Computed properties of Cs2GeCl3Br (I4mm)

This crystal was built from Cs2SnCl3Br (I4mm) by replacing Sn by Ge.

How was it computed?
r2SCAN: meta-GGA DFT (VASP), gave the structure
G0W0@HSE06: many-body GW (VASP), at the r2SCAN geometry
PBEsol: plane-wave DFT (VASP), relaxed for itself

Computing times, on virtual CPUs of a shared Intel Xeon server
Method | k-points | One run
r2SCAN (VASP) | 7×7×7 | not given
r2SCAN (GPAW) | 7×7×7 | 11 min on 6 CPUs
PBEsol (VASP) | 7×7×7 | not given
r2SCAN+D3(BJ) (VASP) | 7×7×7 | not given
HSE06 (VASP) | 6×6×6 | not given
B3LYP (VASP) | 4×4×4 | not given
G0W0@HSE06 (VASP) | 2×2×2 | not given
evGW0@r2SCAN (VASP) | 2×2×2 | not given
G0W0+BSE (VASP) | 5×5×5 | not given
One run is the wall time to compute the 7-atom cell from scratch, at fixed geometry with those k-points, plus any analysis of its bands, orbitals and charges, which differs between methods. HSE06 (VASP) takes its exact exchange from every second k-point along each axis. The time of a method with +BSE in its name includes its semilocal bands and screening, but not the run whose gap it borrows.

A machine-learned potential finds that this structure, once disturbed, distorts and gains at least 8 meV per atom. The G0W0@HSE06 gap is rough, as its basis and k-mesh aren't fully converged. The formation energy's elemental references include the Br2 molecule.

Where are the atoms?
The crystal is tetragonal, I4mm (No. 107), with a = 5.288 Å, c = 17.685 Å. Its sites are Cl 2a (0, 0, 0.5125), 4b (0, 1/2, 0.3655); Br 2a (0, 0, 0.2011); Ge 2a (0, 0, 0.3688); Cs 2a (0, 0, 0.0007), 2a (0, 0, 0.7220).

What does the calculation predict?
Property | Method and value
Band gap (eV) | r2SCAN gives 1.81, G0W0@HSE06 gives 3.15, PBEsol gives 1.42
Formation energy (eV/atom) | r2SCAN gives −1.681, PBEsol gives −1.548
Volume per atom (Å³) | r2SCAN gives 35.32, PBEsol gives 33.88
Harmonic-mean electron mass (m_e) | r2SCAN gives 0.272, PBEsol gives 0.238
Harmonic-mean hole mass (m_e) | r2SCAN gives 0.24, PBEsol gives 0.21

In r2SCAN the gap is direct; the valence edge is mainly Cl p and Ge s; the conduction edge is mainly Ge p. The self-consistent evGW0@r2SCAN in the program VASP gives a band gap of 3.02 eV. Excitons were added by the Bethe-Salpeter equation (G0W0+BSE, in VASP), on r2SCAN bands moved rigidly to the gap of G0W0@HSE06. The equation's k-mesh and limited bands can put its refractive index 5% off, or 10% near the absorption edge. Too narrow a borrowed gap puts the excitons too low by as much, and an index too high. In G0W0+BSE, the mean refractive index at 589 nm is 2.04.

What is known of its stability?
At 0 K, PBEsol finds it unstable, with imaginary vibration at the zone centre (down to 71i cm⁻¹).